Relaxed structures: In7AlP7As

In In7AlP7As, every P atom was replaced by N or Sb. Each began in the structure of In7AlP7As, and the atoms and the lattice relaxed within its symmetry.

In7AlP7As (Pm), relaxed in PBE+D3 (CP2K):
{"group": "Pm", "cell": {"a": 7.227, "b": 4.173, "c": 13.842, "beta": 100.03}, "sites": [["Al", "1a", 0.9992, 0, 0.0005], ["As", "1a", 0.1885, 0, 0.5648], ["In", "1a", 0.2489, 0, 0.7579], ["In", "1a", 0.5059, 0, 0.4974], ["In", "1a", 0.7511, 0, 0.2456], ["In", "1b", 0.2459, 0.5, 0.2443], ["In", "1b", 0.5007, 0.5, 0.0016], ["In", "1b", 0.7551, 0.5, 0.7552], ["In", "1b", 0.9922, 0.5, 0.4968], ["P", "1a", 0.4371, 0, 0.308], ["P", "1a", 0.7024, 0, 0.0579], ["P", "1a", 0.9401, 0, 0.8253], ["P", "1b", 0.1688, 0.5, 0.0541], ["P", "1b", 0.4395, 0.5, 0.8148], ["P", "1b", 0.6887, 0.5, 0.5658], ["P", "1b", 0.936, 0.5, 0.31]]}

In7AlN7As (Pm), relaxed in PBEsol (Quantum ESPRESSO):
{"group": "Pm", "cell": {"a": 6.207, "b": 3.501, "c": 11.942, "beta": 99.62}, "sites": [["Al", "1a", 0.9929, 0, 0.0006], ["As", "1a", 0.1974, 0, 0.5779], ["In", "1a", 0.2527, 0, 0.7916], ["In", "1a", 0.5267, 0, 0.4858], ["In", "1a", 0.7502, 0, 0.2362], ["In", "1b", 0.2458, 0.5, 0.2375], ["In", "1b", 0.509, 0.5, 0.008], ["In", "1b", 0.7522, 0.5, 0.7562], ["In", "1b", 0.9554, 0.5, 0.4748], ["N", "1a", 0.4421, 0, 0.3], ["N", "1a", 0.7154, 0, 0.0555], ["N", "1a", 0.9317, 0, 0.8373], ["N", "1b", 0.1573, 0.5, 0.049], ["N", "1b", 0.4503, 0.5, 0.8275], ["N", "1b", 0.6876, 0.5, 0.5653], ["N", "1b", 0.9334, 0.5, 0.2968]]}

In7AlN7As (Pm), relaxed in PBE+D3 (CP2K):
{"group": "Pm", "cell": {"a": 6.286, "b": 3.541, "c": 12.067, "beta": 99.57}, "sites": [["Al", "1a", 0.9923, 0, 0.0004], ["As", "1a", 0.1971, 0, 0.5773], ["In", "1a", 0.2525, 0, 0.7911], ["In", "1a", 0.5262, 0, 0.4859], ["In", "1a", 0.7504, 0, 0.236], ["In", "1b", 0.245, 0.5, 0.2369], ["In", "1b", 0.5093, 0.5, 0.0079], ["In", "1b", 0.7537, 0.5, 0.7573], ["In", "1b", 0.9556, 0.5, 0.4756], ["N", "1a", 0.4418, 0, 0.2995], ["N", "1a", 0.7177, 0, 0.0549], ["N", "1a", 0.933, 0, 0.8388], ["N", "1b", 0.1545, 0.5, 0.0481], ["N", "1b", 0.4503, 0.5, 0.8272], ["N", "1b", 0.6874, 0.5, 0.566], ["N", "1b", 0.9332, 0.5, 0.2971]]}

In7AlSb7As (Pm), relaxed in r2SCAN (VASP):
{"group": "Pm", "cell": {"a": 7.895, "b": 4.573, "c": 15.126, "beta": 100.12}, "sites": [["Al", "1a", 0.0004, 0, 0.9989], ["As", "1a", 0.1859, 0, 0.5627], ["In", "1a", 0.2458, 0, 0.7416], ["In", "1a", 0.4884, 0, 0.5044], ["In", "1a", 0.7522, 0, 0.251], ["In", "1b", 0.0146, 0.5, 0.5065], ["In", "1b", 0.2477, 0.5, 0.2458], ["In", "1b", 0.4981, 0.5, 0.9984], ["In", "1b", 0.753, 0.5, 0.7532], ["Sb", "1a", 0.4354, 0, 0.3131], ["Sb", "1a", 0.6983, 0, 0.0599], ["Sb", "1a", 0.943, 0, 0.8188], ["Sb", "1b", 0.1731, 0.5, 0.0559], ["Sb", "1b", 0.4331, 0.5, 0.8088], ["Sb", "1b", 0.6892, 0.5, 0.5643], ["Sb", "1b", 0.9419, 0.5, 0.3165]]}

In7AlSb7As (Pm), relaxed in PBEsol (Quantum ESPRESSO):
{"group": "Pm", "cell": {"a": 7.842, "b": 4.549, "c": 15.034, "beta": 100.15}, "sites": [["Al", "1a", 0.0008, 0, 0.9991], ["As", "1a", 0.1855, 0, 0.5625], ["In", "1a", 0.2459, 0, 0.7416], ["In", "1a", 0.4885, 0, 0.5045], ["In", "1a", 0.7521, 0, 0.2509], ["In", "1b", 0.0144, 0.5, 0.5064], ["In", "1b", 0.248, 0.5, 0.2459], ["In", "1b", 0.4981, 0.5, 0.9986], ["In", "1b", 0.7531, 0.5, 0.7533], ["Sb", "1a", 0.4354, 0, 0.3133], ["Sb", "1a", 0.6981, 0, 0.0598], ["Sb", "1a", 0.9431, 0, 0.8188], ["Sb", "1b", 0.1732, 0.5, 0.056], ["Sb", "1b", 0.433, 0.5, 0.8089], ["Sb", "1b", 0.6891, 0.5, 0.5643], ["Sb", "1b", 0.9417, 0.5, 0.3164]]}

In7AlSb7As (Pm), relaxed in PBE+D3 (CP2K):
{"group": "Pm", "cell": {"a": 7.94, "b": 4.604, "c": 15.217, "beta": 100.14}, "sites": [["Al", "1a", 0.0004, 0, 0.999], ["As", "1a", 0.1856, 0, 0.5624], ["In", "1a", 0.2455, 0, 0.7415], ["In", "1a", 0.4888, 0, 0.5046], ["In", "1a", 0.7524, 0, 0.2508], ["In", "1b", 0.0143, 0.5, 0.5065], ["In", "1b", 0.2479, 0.5, 0.2456], ["In", "1b", 0.4979, 0.5, 0.9983], ["In", "1b", 0.7533, 0.5, 0.7538], ["Sb", "1a", 0.4357, 0, 0.3132], ["Sb", "1a", 0.6985, 0, 0.0595], ["Sb", "1a", 0.9432, 0, 0.8193], ["Sb", "1b", 0.1726, 0.5, 0.0557], ["Sb", "1b", 0.4326, 0.5, 0.8086], ["Sb", "1b", 0.6894, 0.5, 0.5647], ["Sb", "1b", 0.9419, 0.5, 0.3165]]}
